W3TaO8 (P2/m)

W3TaO8 was derived from Ti3VO8 (P2/m; itself made from TiO2 by substitution) by replacing V by Nb, then replacing Ti by W, then replacing Nb by Ta.

How was it computed?
We optimised the atoms and lattice with plane-wave PBE, keeping the symmetry. For comparison we relaxed it with the machine-learned potential PET-OMAD-S and r2SCAN.

Computing times, on virtual CPUs of a shared Intel Xeon (Granite Rapids) server
Method | k-points | One run
PBE | 6×11×3 | 70 s on 1 CPU
r2SCAN | 6×11×3 | 41 s on 1 CPU
PET-OMAD-S | n/a | under 1 s on 1 CPU
One run is the wall time to compute the 12-atom cell from scratch, at fixed geometry with those k-points, plus any analysis of its bands, orbitals and charges, which differs between methods.

The density of states is a broadened average over interpolated bands, and can be 20% or more from the value at the Fermi level itself. The k-mesh alone can make changes of about 3% in the density of states, so its trend here is hardly resolved.

Where are the atoms?
The crystal is monoclinic (P2/m). Its primitive cell in extended XYZ format, in Å:
12
Lattice="0 -0.0216 5.0002 2.7443 0 0 0 9.9959 0.0573" pbc="T T T"
O 1.372 3.552 3.585
O 0 1.064 3.91
O 0 3.883 1.116
O 1.372 1.397 1.411
O 1.372 8.577 3.647
O 0 6.092 3.941
O 0 8.91 1.147
O 1.372 6.422 1.472
W 0 2.468 2.516
W 1.372 0 0
W 0 7.506 2.542
Ta 1.372 4.998 0.029

What does the calculation predict?
Property | PBE | PET-OMAD-S | r2SCAN
Formation energy (eV/atom) | −2.003 | n/a | −2.185
Volume per atom (Å³) | 11.43 | 11.15 | 11.18
Bulk modulus (GPa) | 278 | 280 | n/a
Density of states within 0.4 eV of E_F (states/eV per atom) | 0.39 | n/a | 0.36
Shear modulus (GPa) | 137 | 127 | n/a
Highest phonon at Γ (cm⁻¹) | 683 | 730 | n/a

It has no band gap in PBE, and the states at the Fermi level are mainly W d.

What is known of its stability?
At 0 K, PBE finds no imaginary vibration at the zone centre.